Relaxed structures: GaSb

In GaSb, every Ga atom was replaced by Al or In. Each began in the structure of GaSb, and the atoms and the lattice relaxed within its symmetry.

InSb (F-43m), held on the lattice of GaSb, relaxed in r2SCAN (VASP):
{"group": "F-43m", "cell": {"a": 6.133}, "sites": [["In", "4a", 0, 0, 0], ["Sb", "4d", 0.25, 0.25, 0.75]]}

InSb (F-43m), held on the lattice of GaSb, relaxed in WC (Quantum ESPRESSO):
{"group": "F-43m", "cell": {"a": 6.103}, "sites": [["In", "4a", 0, 0, 0], ["Sb", "4d", 0.25, 0.25, 0.75]]}

InSb (F-43m), held on the lattice of GaSb, relaxed in SCAN (GPAW):
{"group": "F-43m", "cell": {"a": 6.101}, "sites": [["In", "4a", 0, 0, 0], ["Sb", "4d", 0.25, 0.25, 0.75]]}
